Crystal record: Sr4Ir3PtSi4 (I-42m)

This crystal was modelled from SrIrSi (P4/nmm) by replacing 25% of the Ir by Pt in an ordered pattern.

How was it computed?
The geometry is from r2SCAN (VASP, 450 eV cutoff) under symmetry constraints. Values from PBEsol (VASP) and the machine-learned potential PET-MAD-S 1.6 follow a separate relaxation.

Computing times, on virtual CPUs of a shared Intel Xeon server
Method | k-points | One run
r2SCAN (VASP) | 6×6×6 | not given
r2SCAN (GPAW) | 6×6×6 | 12 min on 8 CPUs
PBEsol (VASP) | 6×6×6 | not given
PET-MAD-S 1.6 | n/a | under 1 s on 1 CPU
One run is the wall time to compute the 12-atom cell from scratch, at fixed geometry with those k-points, plus any analysis of its bands, orbitals and charges, which differs between methods.

The density of states is a broadened average over interpolated bands, and can be 20% or more from the value at the Fermi level itself.

What does the calculation predict?
Property | Method and value
Formation energy (eV/atom) | r2SCAN gives −0.827, PBEsol gives −0.767, PET-MAD-S 1.6 gives −0.801
Volume per atom (Å³) | r2SCAN gives 24.68, PBEsol gives 23.18, PET-MAD-S 1.6 gives 25.58
Bulk modulus (GPa) | PET-MAD-S 1.6 gives 36
Density of states within 0.4 eV of E_F (states/eV per atom) | r2SCAN gives 0.40, PBEsol gives 0.44

It has no band gap in r2SCAN.

What is known of its stability?
At 0 K, PET-MAD-S 1.6 finds no imaginary vibration in a supercell of 48 atoms. Its r2SCAN energy of mixing from SrIrSi and SrPtSi in the P4/nmm structure is −8 meV/atom.

Where are the atoms?
data_Sr4Ir3PtSi4
_symmetry_space_group_name_H-M 'I-42m'
_symmetry_Int_Tables_number 121
_cell_length_a 5.757
_cell_length_b 5.757
_cell_length_c 17.869
_cell_angle_alpha 90
_cell_angle_beta 90
_cell_angle_gamma 90
loop_
_atom_site_label
_atom_site_fract_x
_atom_site_fract_y
_atom_site_fract_z
Si1 0.2556 0.2556 0.0721
Sr1 0.2519 0.2519 0.3468
Pt1 0 0 0
Ir1 0 0 0.5
Ir2 0 0.5 0